Monoclinic Cu2Hg4Al2TeSe7 from first principles

This crystal was modelled from CuHg2AlTe4 (Pmn21) by replacing 87.5% of the Te by Se in an ordered pattern.

We optimised the atoms and lattice with plane-wave r2SCAN in VASP, keeping the symmetry. We then ran the hybrid HSE06 (VASP) on the result. For comparison we relaxed it with PBEsol (Quantum ESPRESSO) and the machine-learned potential PET-OMat-S.

Computing times, on virtual CPUs of a shared Intel Xeon server
Method | k-points | One run
r2SCAN (VASP) | 3×3×4 | not given
r2SCAN (GPAW) | 3×3×4 | 9.4 min on 8 CPUs
PBEsol (Quantum ESPRESSO) | 3×3×4 | not given
r2SCAN-L (VASP) | 3×3×4 | not given
HSE06 (VASP) | 2×2×2 | not given
PET-OMat-S | n/a | under 1 s on 1 CPU
One run is the wall time to compute the 16-atom cell from scratch, at fixed geometry with those k-points, plus any analysis of its bands, orbitals and charges, which differs between methods.

Spin-orbit coupling is left out of the properties listed below, though the crystal holds Hg and Te.

The crystal is monoclinic (Pm). Its primitive cell in extended XYZ format, in Å:
16
Lattice="8.2556 0 0 0 -0.0254 -7.3019 0 6.9076 0.0241" pbc="T T T"
Al 0 3.463 -1.209
Al 4.128 0.021 -5.953
Cu 0 0.015 -6.212
Cu 4.128 3.252 -1.132
Se 0 2.436 -6.32
Se 0 5.857 -1.032
Se 4.128 2.409 -6.17
Se 2.024 6.218 -4.972
Se 2.034 2.743 -2.317
Se 6.232 6.218 -4.972
Se 6.222 2.743 -2.317
Te 4.128 5.827 -0.985
Hg 2.022 3.537 -4.911
Hg 2.028 0.074 -2.416
Hg 6.234 3.537 -4.911
Hg 6.227 0.074 -2.416

Method | Band gap (eV) | Formation energy (eV/atom) | Volume per atom (Å³) | Bulk modulus (GPa)
r2SCAN | 0.20 | −0.459 | 26.02 | n/a
HSE06 | 0.81 | n/a | n/a | n/a
PBEsol | 0.00 | −0.351 | 25.47 | n/a
PET-OMat-S | n/a | −0.377 | 26.87 | 48

The r2SCAN gap is so narrow that the bands may be crossed or inverted.

At 0 K, PET-OMat-S finds no imaginary vibration in a supercell of 32 atoms. Its r2SCAN energy of mixing from CuHg2AlTe4 and CuHg2AlSe4 in the Pmn21 structure is +9 meV/atom.